Relaxed structures: BiSbSeTe2

A uniaxial stress strained BiSbSeTe2 along [0001]. Positive strain is tensile. The atoms and the rest of the lattice relaxed, so that the only stress is the imposed one.

BiSbSeTe2 (R3m), relaxed in PBE+D3(BJ) (Quantum ESPRESSO):
{"group": "R3m", "cell": {"a": 4.243, "c": 29.387}, "sites": [["Bi", "3a", 0, 0, 0.8943], ["Sb", "3a", 0, 0, 0.1051], ["Se", "3a", 0, 0, 0.4982], ["Te", "3a", 0, 0, 0.2891], ["Te", "3a", 0, 0, 0.7133]]}

BiSbSeTe2 (R3m), -2.4% uniaxial strain along [0001], relaxed in PBE+D3(BJ) (Quantum ESPRESSO):
{"group": "R3m", "cell": {"a": 4.273, "c": 28.683}, "sites": [["Bi", "3a", 0, 0, 0.1054], ["Sb", "3a", 0, 0, 0.8953], ["Se", "3a", 0, 0, 0.5018], ["Te", "3a", 0, 0, 0.2877], ["Te", "3a", 0, 0, 0.7098]]}

BiSbSeTe2 (R3m), -1.2% uniaxial strain along [0001], relaxed in PBE+D3(BJ) (Quantum ESPRESSO):
{"group": "R3m", "cell": {"a": 4.257, "c": 29.036}, "sites": [["Bi", "3a", 0, 0, 0.1055], ["Sb", "3a", 0, 0, 0.8951], ["Se", "3a", 0, 0, 0.5018], ["Te", "3a", 0, 0, 0.2872], ["Te", "3a", 0, 0, 0.7103]]}

BiSbSeTe2 (R3m), +1.2% uniaxial strain along [0001], relaxed in PBE+D3(BJ) (Quantum ESPRESSO):
{"group": "R3m", "cell": {"a": 4.23, "c": 29.741}, "sites": [["Bi", "3a", 0, 0, 0.106], ["Sb", "3a", 0, 0, 0.8946], ["Se", "3a", 0, 0, 0.5018], ["Te", "3a", 0, 0, 0.2861], ["Te", "3a", 0, 0, 0.7116]]}

BiSbSeTe2 (R3m), +2.4% uniaxial strain along [0001], relaxed in PBE+D3(BJ) (Quantum ESPRESSO):
{"group": "R3m", "cell": {"a": 4.218, "c": 30.094}, "sites": [["Bi", "3a", 0, 0, 0.1062], ["Sb", "3a", 0, 0, 0.8943], ["Se", "3a", 0, 0, 0.5019], ["Te", "3a", 0, 0, 0.2853], ["Te", "3a", 0, 0, 0.7123]]}

BiSbSeTe2 (R3m), +2.4% uniaxial strain along [0001], other dimensions held, relaxed in PBE+D3(BJ) (Quantum ESPRESSO):
{"group": "R3m", "cell": {"a": 4.243, "c": 30.094}, "sites": [["Bi", "3a", 0, 0, 0.8936], ["Sb", "3a", 0, 0, 0.1059], ["Se", "3a", 0, 0, 0.4982], ["Te", "3a", 0, 0, 0.2872], ["Te", "3a", 0, 0, 0.7151]]}
